MgCdHgS3 (C222)

MgCdHgS3 was built from MgCdHgS3 (Imm2; itself made from CdS by substitution) by rearranging the Mg and Cd atoms into a pattern of space group C222.

How was it computed?
The geometry is from HSE06 (VASP, 450 eV cutoff) under symmetry constraints. Values from r2SCAN (VASP) and the machine-learned potential PET-OMat-S follow a separate relaxation.

Computing times, on virtual CPUs of a shared Intel Xeon server
Method | k-points | One run
HSE06 (VASP) | 3×3×3 | 5 min on 16 CPUs
r2SCAN (VASP) | 4×4×4 | 3.8 min on 2 CPUs
rMS-RPBEl (VASP) | 4×4×4 | 2.8 min on 2 CPUs
B3PW91 (VASP) | 3×3×3 | 2.9 min on 16 CPUs
PET-OMat-S | n/a | under 1 s on 1 CPU
One run is the wall time to compute the 12-atom cell from scratch, at fixed geometry with those k-points, plus any analysis of its bands, orbitals and charges, which differs between methods. Semilocal runs correct the energies, forces and stresses of HSE06 (VASP) for a coarse k-mesh, and a single run's time leaves them out.

Spin-orbit coupling is left out of the properties listed below, though the crystal holds Hg. The formation energy's elemental references include the S8 molecule. The HSE06 k-mesh is coarse, which can put its gap about 0.05 eV off.

Where are the atoms?
The crystal is orthorhombic (C222). Its primitive cell in extended XYZ format, in Å:
12
Lattice="-4.1194 4.1194 0 -4.1299 -4.1299 0 2.0649 2.0649 8.7065" pbc="T T T"
Mg -2.06 2.06 2.835
Mg -2.06 2.06 8.68
Cd -2.065 -2.065 2.816
Cd -2.065 -2.065 8.7
S -4.072 2.061 4.239
S -4.177 -2.071 4.239
S -6.123 -0.072 1.404
S -2.127 0.062 1.404
S -2.061 4.072 7.276
S -2.059 0.047 7.276
Hg 0 0 5.758
Hg -4.125 -0.005 5.758

What is known of its stability?
At 0 K, PET-OMat-S finds no imaginary vibration in a supercell of 48 atoms.

What does the calculation predict?
Method | Band gap (eV) | Formation energy (eV/atom) | Volume per atom (Å³) | Bulk modulus (GPa)
HSE06 | 2.09 | −0.831 | 24.69 | n/a
r2SCAN | 1.51 | −0.877 | 24.66 | n/a
PET-OMat-S | n/a | −0.726 | 25.34 | 53

In HSE06 the gap is direct in this ordered cell; the valence edge is mainly S p.